Sc5Sb (Cmmm)

This crystal was derived from Ti5Sb (Cmmm) by replacing Ti by Sc.

How was it computed?
VASP relaxed the cell in r2SCAN, with PBE PAW potentials (Sc_sv, Sb), a 450 eV cutoff, Gaussian smearing of 0.1 eV. A copy was also relaxed with PBEsol (VASP) and the machine-learned potential MACE-MPA-0.

Computing times, on virtual CPUs of a shared Intel Xeon server
Method | k-points | One run
r2SCAN (VASP) | 11×11×10 | not given
r2SCAN (GPAW) | 11×11×10 | 82 min on 8 CPUs
PBEsol (VASP) | 11×11×10 | not given
mBEEF (VASP) | 11×11×10 | not given
MACE-MPA-0 | n/a | under 1 s on 1 CPU
One run is the wall time to compute the 6-atom cell from scratch, at fixed geometry with those k-points, plus any analysis of its bands, orbitals and charges, which differs between methods.

The density of states is a broadened average over interpolated bands, and can be 20% or more from the value at the Fermi level itself.

Where are the atoms?
data_Sc5Sb
_symmetry_space_group_name_H-M 'Cmmm'
_symmetry_Int_Tables_number 65
_cell_length_a 4.449
_cell_length_b 14.128
_cell_length_c 4.489
_cell_angle_alpha 90
_cell_angle_beta 90
_cell_angle_gamma 90
loop_
_atom_site_label
_atom_site_fract_x
_atom_site_fract_y
_atom_site_fract_z
Sc1 0 0 0
Sc2 0 0.3279 0
Sc3 0 0.1619 0.5
Sb1 0 0.5 0.5

What does the calculation predict?
Property | r2SCAN | PBEsol | MACE-MPA-0
Formation energy (eV/atom) | −0.353 | −0.348 | −0.325
Volume per atom (Å³) | 23.51 | 22.42 | 23.39
Bulk modulus (GPa) | n/a | n/a | 58
Density of states at E_F (states/eV per atom) | 1.52 | 1.53 | n/a

It has no band gap in r2SCAN, and the states at the Fermi level are mainly Sc d.

What is known of its stability?
At 0 K, MACE-MPA-0 finds no imaginary vibration in a supercell of 12 atoms.